Relaxed structures: Ba2Ca2Au4BiSb3

In Ba2Ca2Au4BiSb3, every Au atom was replaced by Cu, Ag or Hg. Each began in the structure of Ba2Ca2Au4BiSb3, and the atoms and the lattice relaxed within its symmetry.

Ba2Ca2Au4BiSb3 (Cm), relaxed in PBEsol (VASP):
{"group": "Cm", "cell": {"a": 18.766, "b": 4.72, "c": 8.176, "beta": 115.74}, "sites": [["Au", "2a", 0.1356, 0, 0.4694], ["Au", "2a", 0.1402, 0.5, 0.9729], ["Au", "2a", 0.3312, 0, 0.9929], ["Au", "2a", 0.3519, 0.5, 0.5242], ["Ba", "2a", 0.0004, 0, 0.997], ["Ba", "2a", 0.002, 0.5, 0.5061], ["Bi", "2a", 0.3763, 0.5, 0.2073], ["Ca", "2a", 0.2512, 0.5, 0.7392], ["Ca", "2a", 0.2535, 0, 0.2643], ["Sb", "2a", 0.1363, 0.5, 0.3016], ["Sb", "2a", 0.1482, 0, 0.8157], ["Sb", "2a", 0.3732, 0, 0.7093]]}

Ba2Ca2Hg4BiSb3 (Cm), held on the lattice of Ba2Ca2Au4BiSb3, relaxed in PBEsol (VASP):
{"group": "Cm", "cell": {"a": 18.751, "b": 4.722, "c": 8.177, "beta": 115.77}, "sites": [["Ba", "2a", 0.4901, 0.5, 0.0101], ["Ba", "2a", 0.4976, 0, 0.4726], ["Bi", "2a", 0.1108, 0, 0.7864], ["Ca", "2a", 0.2467, 0.5, 0.7206], ["Ca", "2a", 0.2544, 0, 0.2763], ["Hg", "2a", 0.1584, 0, 0.4914], ["Hg", "2a", 0.1773, 0.5, 0.0049], ["Hg", "2a", 0.3112, 0, 0.9819], ["Hg", "2a", 0.407, 0.5, 0.578], ["Sb", "2a", 0.1228, 0.5, 0.2756], ["Sb", "2a", 0.3614, 0, 0.6997], ["Sb", "2a", 0.3623, 0.5, 0.2024]]}
